Computed properties of PdCo5GeSi5 (Pmm2)

PdCo5GeSi5 was derived from PdNi5GeSi5 (Pmm2; itself made from NiSi by substitution) by replacing Ni by Co.

How was it computed?
The DFT code relaxed the cell in PBEsol, with the DFT code's soft PAW datasets, plane waves to 420 eV, Gaussian smearing of 0.1 eV. A copy was also relaxed with the machine-learned potential MACE-MPA-0.

Computing times, on virtual CPUs of a shared Intel Xeon (Granite Rapids) server
Method | k-points | One run
PBEsol | 10×11×2 | 2 min on 8 CPUs
MACE-MPA-0 | n/a | under 1 s on 1 CPU
One run is the wall time to compute the 12-atom cell from scratch, at fixed geometry with those k-points, plus any analysis of its bands, orbitals and charges, which differs between methods.

The density of states is a broadened average over interpolated bands, and can be 20% or more from the value at the Fermi level itself. Bulk PdCo5GeSi5 was computed with parallel spins. At its relaxed geometry under PBEsol, the lower of two antiparallel starts ends within 15 meV per magnetic atom, so the true order is left open.

What does the calculation predict?
Property | Method and value
Formation energy (eV/atom) | PBEsol gives −0.439, MACE-MPA-0 gives −0.348
Spin moment per atom (μB) | PBEsol gives 0.16
Volume per atom (Å³) | PBEsol gives 11.65, MACE-MPA-0 gives 11.91
Bulk modulus (GPa) | MACE-MPA-0 gives 153
Density of states within 0.4 eV of E_F (states/eV per atom) | PBEsol gives 0.61

It has no band gap in PBEsol, and the states at the Fermi level are mainly Co d.

What is known of its stability?
At 0 K, MACE-MPA-0 finds a vibration that is very soft or unstable.

Where are the atoms?
The crystal is orthorhombic (Pmm2). Its primitive cell in fractional coordinates:
a, b, c = 3.392, 2.827, 14.577 Å; α, β, γ = 90°, 90°, 90°
Si 0 0 0.0559
Si 0.5 0.5 0.2695
Si 0 0 0.3771
Si 0.5 0.5 0.6209
Si 0 0 0.7231
Co 0 0 0.2194
Co 0.5 0.5 0.1106
Co 0 0 0.5641
Co 0 0 0.8862
Co 0.5 0.5 0.7791
Ge 0.5 0.5 0.9463
Pd 0.5 0.5 0.4478